Relaxed structures: KSbSe2

Biaxial strain was applied to KSbSe2 in the (100) plane. Positive strain is tensile. The atoms and the rest of the lattice relaxed, so that the only stress is the imposed one.

KSbSe2 (P2/c), -1.5% biaxial strain in the (100) plane, relaxed in PBE:
{"group": "P2/c", "cell": {"a": 6.702, "b": 6.531, "c": 13.335, "beta": 111.38}, "sites": [["K", "4g", 0.3634, 0.2576, 0.8812], ["Sb", "4g", 0.0796, 0.2076, 0.1195], ["Se", "4g", 0.1327, 0.1869, 0.6153], ["Se", "4g", 0.2847, 0.2351, 0.3536]]}

KSbSe2 (P2/c), -3% biaxial strain in the (100) plane, relaxed in PBE:
{"group": "P2/c", "cell": {"a": 6.724, "b": 6.431, "c": 13.133, "beta": 110.15}, "sites": [["K", "4g", 0.3636, 0.2511, 0.8835], ["Sb", "4g", 0.0785, 0.2165, 0.1173], ["Se", "4g", 0.1362, 0.1837, 0.6168], ["Se", "4g", 0.282, 0.2435, 0.3518]]}

KSbSe2 (P2/c), -4.5% biaxial strain in the (100) plane, relaxed in PBE:
{"group": "P2/c", "cell": {"a": 6.751, "b": 6.332, "c": 12.932, "beta": 108.85}, "sites": [["K", "4g", 0.3643, 0.2434, 0.8861], ["Sb", "4g", 0.0767, 0.2265, 0.1148], ["Se", "4g", 0.1396, 0.1793, 0.6181], ["Se", "4g", 0.2793, 0.253, 0.3495]]}

KSbSe2 (P2/c), -4.5% biaxial strain in the (100) plane, other dimensions held, relaxed in PBE:
{"group": "P2/c", "cell": {"a": 6.64, "b": 6.332, "c": 12.928, "beta": 111.62}, "sites": [["K", "4g", 0.3595, 0.2455, 0.8859], ["Sb", "4g", 0.0828, 0.2268, 0.117], ["Se", "4g", 0.1455, 0.1791, 0.62], ["Se", "4g", 0.2844, 0.2519, 0.3551]]}
